Relaxed structures: BaS2

In BaS2, every Ba atom was replaced by Ca or Sr. Each began in the structure of BaS2, and the atoms and the lattice relaxed within its symmetry.

BaS2 (Immm), relaxed in N12 (VASP):
{"group": "Immm", "cell": {"a": 5.339, "b": 5.562, "c": 5.988}, "sites": [["Ba", "2a", 0, 0, 0], ["S", "4f", 0.1945, 0, 0.5]]}

CaS2 (Immm), unstable to distortion according to a learned potential, relaxed in N12 (VASP):
{"group": "Immm", "cell": {"a": 5.014, "b": 5.033, "c": 5.374}, "sites": [["Ca", "2a", 0, 0, 0], ["S", "4h", 0, 0.2062, 0.5]]}

SrS2 (Immm), relaxed in HSE06 (VASP):
{"group": "Immm", "cell": {"a": 5.234, "b": 5.33, "c": 5.746}, "sites": [["S", "4f", 0.2001, 0, 0.5], ["Sr", "2a", 0, 0, 0]]}

SrS2 (Immm), relaxed in PBEsol (Quantum ESPRESSO):
{"group": "Immm", "cell": {"a": 5.092, "b": 5.319, "c": 5.653}, "sites": [["S", "4f", 0.208, 0, 0.5], ["Sr", "2a", 0, 0, 0]]}

SrS2 (Immm), relaxed in r2SCAN (VASP):
{"group": "Immm", "cell": {"a": 5.236, "b": 5.335, "c": 5.752}, "sites": [["S", "4f", 0.2011, 0, 0.5], ["Sr", "2a", 0, 0, 0]]}

SrS2 (Immm), relaxed in N12 (VASP):
{"group": "Immm", "cell": {"a": 5.179, "b": 5.271, "c": 5.677}, "sites": [["S", "4f", 0.2009, 0, 0.5], ["Sr", "2a", 0, 0, 0]]}

SrS2 (Immm), relaxed in LDA (SIESTA):
{"group": "Immm", "cell": {"a": 5.018, "b": 5.299, "c": 5.603}, "sites": [["S", "4f", 0.213, 0, 0.5], ["Sr", "2a", 0, 0, 0]]}

SrS2 (Immm), held on the lattice of BaS2, relaxed in HSE06 (VASP):
{"group": "Immm", "cell": {"a": 5.391, "b": 5.613, "c": 6.045}, "sites": [["S", "4f", 0.1957, 0, 0.5], ["Sr", "2a", 0, 0, 0]]}

SrS2 (Immm), held on the lattice of BaS2, relaxed in PBEsol (Quantum ESPRESSO):
{"group": "Immm", "cell": {"a": 5.21, "b": 5.627, "c": 5.977}, "sites": [["S", "4f", 0.2048, 0, 0.5], ["Sr", "2a", 0, 0, 0]]}

SrS2 (Immm), held on the lattice of BaS2, relaxed in r2SCAN (VASP):
{"group": "Immm", "cell": {"a": 5.37, "b": 5.637, "c": 6.067}, "sites": [["S", "4f", 0.1978, 0, 0.5], ["Sr", "2a", 0, 0, 0]]}

SrS2 (Immm), held on the lattice of BaS2, relaxed in N12 (VASP):
{"group": "Immm", "cell": {"a": 5.339, "b": 5.561, "c": 5.988}, "sites": [["S", "4f", 0.1964, 0, 0.5], ["Sr", "2a", 0, 0, 0]]}

SrS2 (Immm), held on the lattice of BaS2, relaxed in LDA (SIESTA):
{"group": "Immm", "cell": {"a": 5.105, "b": 5.613, "c": 5.922}, "sites": [["S", "4f", 0.2109, 0, 0.5], ["Sr", "2a", 0, 0, 0]]}
